Monoclinic Mg4ZnS2TeSe2 from first principles

Mg4ZnS2TeSe2 was built from Cd4ZnS2Se3 (Imm2; itself made from CdSe by substitution) by replacing Cd by Mg, then replacing 33.3% of the Se by Te in an ordered pattern.

r2SCAN: meta-GGA DFT (our DFT code), gave the structure
HSE06: hybrid DFT (our DFT code), at the r2SCAN geometry
PBEsol: plane-wave DFT (our DFT code), relaxed for itself

Computing times, on virtual CPUs of a shared AMD EPYC server
Method | k-points | One run
r2SCAN (our DFT code) | 6×6×6 | 3.5 min on 1 CPU
PBEsol (our DFT code) | 6×6×6 | 2.6 min on 1 CPU
r2SCAN+D4 (our DFT code) | 6×6×6 | 2.3 min on 1 CPU
HSE06 (our DFT code) | 3×3×3 | 2.1 min on 1 CPU
DD-r2SCANH (VASP) | 3×3×3 | not given
One run is the wall time to compute the 10-atom cell from scratch, at fixed geometry with those k-points, plus any analysis of its bands, orbitals and charges, which differs between methods. One run of DD-r2SCANH (VASP) leaves out the run for its permittivity.

Spin-orbit coupling is left out of the properties listed below, though the crystal holds Te. The formation energy's elemental references include the S8 molecule.

The crystal is monoclinic (Cm). Its primitive cell in fractional coordinates:
a, b, c = 4.157, 5.814, 11.056 Å; α, β, γ = 74.91°, 100.84°, 90°
S 0.0917 0.6618 0.1833
S 0.9096 0.8428 0.8192
Zn 0.0003 0.9933 0.0006
Te 0.3001 0.4605 0.6002
Se 0.6954 0.0625 0.3907
Se 0.503 0.2282 0.006
Mg 0.8062 0.1505 0.6124
Mg 0.1863 0.817 0.3726
Mg 0.5972 0.4233 0.1944
Mg 0.4103 0.6101 0.8206

Method | Band gap (eV) | Formation energy (eV/atom) | Volume per atom (Å³) | Mean static permittivity
r2SCAN | 2.26 | −1.302 | 25.31 | 7.4
HSE06 | 2.60 | n/a | n/a | n/a
PBEsol | 1.57 | −1.076 | 25.04 | 8.0

In r2SCAN the gap is direct; the valence edge is mainly Te p. The hybrid DD-r2SCANH in the program VASP disagrees on the band gap, giving 3.40 eV.

At 0 K, r2SCAN finds no imaginary vibration at the zone centre. Its r2SCAN energy of mixing from Mg4ZnS2Se3 and Mg4ZnS2Te3 in the Imm2 structure is +14 meV/atom.